Crystal record: Ni3Se4O10Cl2 (C2/m)

The starting structure is Materials Project mp-1105005.

Our DFT code relaxed the cell in HSE06, with our DFT code's soft PAW datasets, plane waves to 420 eV, Gaussian smearing of 0.02 eV. A copy was also relaxed with the machine-learned potential MACE-MPA-0 and PBEsol (our DFT code).

Computing times, on virtual CPUs of a shared AMD EPYC server
Method | k-points | One run
HSE06 (our DFT code) | 3×3×4 | 82 s on 4 CPUs
HSE06 (VASP) | 2×2×2 | not given
PBEsol (our DFT code) | 3×3×4 | 86 s on 1 CPU
r2SCAN (our DFT code) | 3×3×4 | 1.9 min on 1 CPU
r2SCAN+rVV10 (our DFT code) | 3×3×4 | 45 s on 2 CPUs
DSH (our DFT code) | 2×2×2 | 1.9 min on 2 CPUs
MACE-MPA-0 | n/a | under 1 s on 1 CPU
PBEsol+DMFT (w2dynamics) | 6×6×6 | not given
One run is the wall time to compute the 19-atom cell from scratch, at fixed geometry with those k-points, plus any analysis of its bands, orbitals and charges, which differs between methods. One run of DSH (our DFT code) leaves out the run for its permittivity. Semilocal runs correct the energies, forces and stresses of HSE06 (VASP) for a coarse k-mesh, and a single run's time leaves them out. DMFT's k-points and times are for primitive cells, which can have fewer atoms, and one run covers its bands and all the iterations of its loop.

HSE06 often misses the gap of magnetic compounds like this one. Bulk Ni3Se4O10Cl2 was computed with parallel spins. At its relaxed geometry under PBEsol, the lower of two antiparallel starts ends about 20 meV per magnetic atom lower, so the moment, gap and stability given are not the ground state's.

The crystal is monoclinic (C2/m). Its primitive cell in extended XYZ format, in Å:
19
Lattice="3.6754 -6.9356 -0.0319 3.6754 6.9356 -0.0319 -1.7063 0 5.5447" pbc="T T T"
O 2.822 -1.565 2.74
O 2.822 1.565 2.74
O 0.635 1.521 1.313
O 5.009 -1.521 4.168
O 5.009 1.521 4.168
O 0.635 -1.521 1.313
O 3.807 -3.817 3.901
O 1.837 3.817 1.58
O 1.837 -3.817 1.58
O 3.807 3.817 3.901
Cl 0.182 0 4.123
Cl 5.462 0 1.358
Ni 0 0 0
Ni 2.822 -5.158 2.74
Ni 2.822 5.158 2.74
Se 3.486 -2.232 4.252
Se 2.158 2.232 1.229
Se 2.158 -2.232 1.229
Se 3.486 2.232 4.252

At 0 K, PBEsol finds no imaginary vibration at the zone centre.

Property | Method and value
Formation energy (eV/atom) | HSE06 gives −0.988, PBEsol gives −0.751
Bulk modulus (GPa) | MACE-MPA-0 gives 43, PBEsol gives 46
Shear modulus (GPa) | MACE-MPA-0 gives 26, PBEsol gives 28